Computed properties of InGa4Bi5 (I-4m2)

This crystal was modelled from InGa4Sb5 (I-4m2; itself made from GaSb by substitution) by replacing Sb by Bi.

How was it computed?
We optimised the atoms and lattice with plane-wave r2SCAN in our DFT code, keeping the symmetry. For comparison we relaxed it with PBEsol (our DFT code), the machine-learned potential SevenNet-l3i5 and the hybrid HISS (our DFT code).

Computing times, on virtual CPUs of a shared AMD EPYC server
Method | k-points | One run
r2SCAN (our DFT code) | 7×7×7 | 2.6 min on 1 CPU
PBEsol (our DFT code) | 7×7×7 | 96 s on 1 CPU
r2SCAN+SOC (our DFT code) | 7×7×7 | 2.1 min on 4 CPUs
HISS (our DFT code) | 7×7×7 | 95 s on 16 CPUs
HSE06 (our DFT code) | 7×7×7 | 88 s on 16 CPUs
SevenNet-l3i5 | n/a | under 1 s on 1 CPU
One run is the wall time to compute the 10-atom cell from scratch, at fixed geometry with those k-points, plus any analysis of its bands, orbitals and charges, which differs between methods.

HISS tends to make a metal's bands too wide and its moments too large, so a GGA is often nearer to measurement. HISS is a doubly range-separated hybrid on PBE, with exact exchange only at middle range. The density of states is a broadened average over interpolated bands, and can be 20% or more from the value at the Fermi level itself.

Where are the atoms?
data_InGa4Bi5
_symmetry_space_group_name_H-M 'I-4m2'
_symmetry_Int_Tables_number 119
_cell_length_a 4.552
_cell_length_b 4.552
_cell_length_c 32.171
_cell_angle_alpha 90
_cell_angle_beta 90
_cell_angle_gamma 90
loop_
_atom_site_label
_atom_site_fract_x
_atom_site_fract_y
_atom_site_fract_z
Ga1 0 0 0.2987
Ga2 0 0 0.1039
In1 0 0 0.5
Bi1 0 0.5 0.1526
Bi2 0.5 0 0.0554
Bi3 0.5 0 0.25

What is known of its stability?
At 0 K, r2SCAN finds no imaginary vibration at the zone centre.

What does the calculation predict?
Property | r2SCAN | PBEsol | SevenNet-l3i5 | HISS
Formation energy (eV/atom) | −0.025 | 0.062 | 0.030 | n/a
Volume per atom (Å³) | 33.33 | 32.96 | 34.75 | 32.51
Bulk modulus (GPa) | n/a | 40 | 35 | n/a
Density of states at E_F (states/eV per atom) | 0.07 | 0.13 | n/a | 0.02
Shear modulus (GPa) | n/a | 17 | 11 | n/a
Debye temperature from elasticity (K) | n/a | 161 | 133 | n/a
Highest phonon at Γ (cm⁻¹) | 190 | 184 | 155 | n/a

It has no band gap in r2SCAN. It has none in HISS or HSE06 either. mBEEF in the program VASP has no result, as its relaxation didn't settle in 14 steps.